Crystal record: Ta2NbTiRu4 (I4mm)

Ta2NbTiRu4 was modelled from Ta2NbWRu4 (Fmm2; itself made from TaRu by substitution) by replacing W by Ti.

How was it computed?
PBEsol: plane-wave DFT (VASP), gave the structure
SevenNet-0: machine-learned potential, relaxed for itself

Computing times, on virtual CPUs of a shared server
Method | k-points | One run
PBEsol (VASP) | 9×9×9 | 3.4 min on 2 CPUs
SevenNet-0 | n/a | under 1 s on 1 CPU
One run is the wall time to compute the 8-atom cell from scratch, at fixed geometry with those k-points, plus any analysis of its bands, orbitals and charges, which differs between methods.

The cell's proportions changed by 28% as it relaxed. The density of states is a broadened average over interpolated bands, and can be 20% or more from the value at the Fermi level itself.

What does the calculation predict?
Property | Method and value
Formation energy (eV/atom) | PBEsol gives −0.387, SevenNet-0 gives −0.429
Volume per atom (Å³) | PBEsol gives 15.15, SevenNet-0 gives 15.74
Bulk modulus (GPa) | SevenNet-0 gives 243
Density of states at E_F (states/eV per atom) | PBEsol gives 0.88

It has no band gap in PBEsol.

What is known of its stability?
At 0 K, SevenNet-0 finds no imaginary vibration in a supercell of 16 atoms.

Where are the atoms?
The crystal is tetragonal (I4mm). Its primitive cell in extended XYZ format, in Å:
8
Lattice="0 3.0406 6.5551 3.0406 0 6.5551 3.0406 3.0406 0" pbc="T T T"
Nb 3.041 3.041 11.482
Ru 4.561 4.561 6.648
Ru 1.52 1.52 0.093
Ru 4.561 4.561 9.739
Ru 1.52 1.52 3.184
Ta 3.041 3.041 4.906
Ta 3.041 3.041 8.191
Ti 3.041 3.041 1.643